Relaxed structures: Mn3NiF8

One point defect at a time was put into Mn3NiF8: F vacancy (site 3 of 4); Mn vacancy (site 2 of 2); Ni-on-Mn antisite (site 2 of 2). The perfect cell has 24 atoms. Its lattice was held, and the atoms relaxed.

Mn3NiF8 (P2/m), spin-polarized, relaxed in PBEsol (GPAW):
{"group": "P2/m", "cell": {"a": 4.811, "b": 3.222, "c": 9.644, "beta": 90.18}, "sites": [["F", "2m", 0.2955, 0, 0.8555], ["F", "2m", 0.3025, 0, 0.3438], ["F", "2n", 0.1885, 0.5, 0.0929], ["F", "2n", 0.2025, 0.5, 0.6012], ["Mn", "1c", 0, 0, 0.5], ["Mn", "2n", 0.4995, 0.5, 0.2407], ["Ni", "1a", 0, 0, 0]]}

A neutral F vacancy (site 3 of 4) in Mn3NiF8 (P2/m), 24-atom cell, spin-polarized, relaxed in PBEsol (GPAW):
23
Lattice="-4.8108 -3.2224 -0.0075 4.8108 -3.2224 0.0075 0.015 3.2224 9.6437" pbc="T T T"
Ni 0.025 -3.222 0.009
Ni -4.64 -3.222 0.182
F -0.858 -4.84 0.952
F -0.858 -1.605 0.952
F 1.419 -3.222 1.422
Mn -2.425 -1.61 2.272
Mn 2.386 -1.613 2.28
F -1.535 -3.222 3.253
F -1.515 0 3.305
F -3.893 -1.627 3.746
F 0.918 -1.595 3.753
Mn 0.006 -3.222 4.79
Mn -0.034 0 4.815
F -1.006 -1.635 5.721
F 3.805 -1.587 5.728
F 1.464 -3.222 6.314
F 1.384 0 6.334
Mn -2.395 -1.617 7.331
Mn 2.416 -1.605 7.338
F -1.339 0 8.217
F 3.371 0 8.177
F 1.021 -1.646 8.893
F 1.021 1.646 8.893

A neutral Mn vacancy (site 2 of 2) in Mn3NiF8 (P2/m), 24-atom cell, spin-polarized, relaxed in PBEsol (GPAW):
{"group": "C2/m", "cell": {"a": 9.622, "b": 6.445, "c": 10.764, "beta": 116.37}, "sites": [["F", "4i", 0.027, 0, 0.846], ["F", "4i", 0.0335, 0.5, 0.8613], ["F", "4i", 0.2471, 0.5, 0.6581], ["F", "4i", 0.2495, 0.5, 0.3202], ["F", "8j", 0.0404, 0.2961, 0.3982], ["F", "8j", 0.1973, 0.2441, 0.0908], ["Mn", "2d", 0, 0.5, 0.5], ["Mn", "8j", 0.1174, 0.2538, 0.2459], ["Ni", "4i", 0.2481, 0, 0.9955]]}

A neutral Ni-on-Mn antisite (site 2 of 2) in Mn3NiF8 (P2/m), 24-atom cell, spin-polarized, relaxed in PBEsol (GPAW):
{"group": "C2/m", "cell": {"a": 9.622, "b": 6.445, "c": 10.764, "beta": 116.37}, "sites": [["F", "4i", 0.0275, 0, 0.8554], ["F", "4i", 0.0294, 0.5, 0.8512], ["F", "4i", 0.2259, 0, 0.6491], ["F", "4i", 0.227, 0.5, 0.6566], ["F", "8j", 0.049, 0.2382, 0.4014], ["F", "8j", 0.202, 0.252, 0.0939], ["Mn", "2d", 0, 0.5, 0.5], ["Mn", "8j", 0.1227, 0.2508, 0.2453], ["Ni", "2c", 0, 0, 0.5], ["Ni", "4i", 0.249, 0, 0.0006]]}
